Relaxed structures: LiInS2

In LiInS2, every Li atom was replaced by Na or Ag. Each began in the structure of LiInS2, and the atoms and the lattice relaxed within its symmetry.

LiInS2 (Pna21), relaxed in PBEsol:
{"group": "Pna2_1", "cell": {"a": 6.895, "b": 8.043, "c": 6.482}, "sites": [["In", "4a", 0.0812, 0.8743, 0.5645], ["Li", "4a", 0.0858, 0.3762, 0.5667], ["S", "4a", 0.0814, 0.8707, 0.1832], ["S", "4a", 0.0823, 0.3781, 0.1928]]}

NaInS2 (Pna21), relaxed in PBEsol:
{"group": "Pna2_1", "cell": {"a": 7.046, "b": 9.036, "c": 6.706}, "sites": [["In", "4a", 0.068, 0.8735, 0.5644], ["Na", "4a", 0.0788, 0.3805, 0.5778], ["S", "4a", 0.0505, 0.891, 0.1973], ["S", "4a", 0.0958, 0.3547, 0.1676]]}

NaInS2 (Pna21), relaxed in r2SCAN:
{"group": "Pna2_1", "cell": {"a": 7.083, "b": 9.035, "c": 6.74}, "sites": [["In", "4a", 0.0687, 0.8735, 0.5643], ["Na", "4a", 0.078, 0.3798, 0.5772], ["S", "4a", 0.0525, 0.8914, 0.198], ["S", "4a", 0.096, 0.3548, 0.1677]]}

AgInS2 (Pna21), relaxed in PBEsol:
{"group": "Pna2_1", "cell": {"a": 6.998, "b": 8.173, "c": 6.675}, "sites": [["Ag", "4a", 0.0898, 0.3757, 0.5611], ["In", "4a", 0.078, 0.874, 0.5659], ["S", "4a", 0.0751, 0.8747, 0.194], ["S", "4a", 0.0869, 0.3754, 0.1862]]}
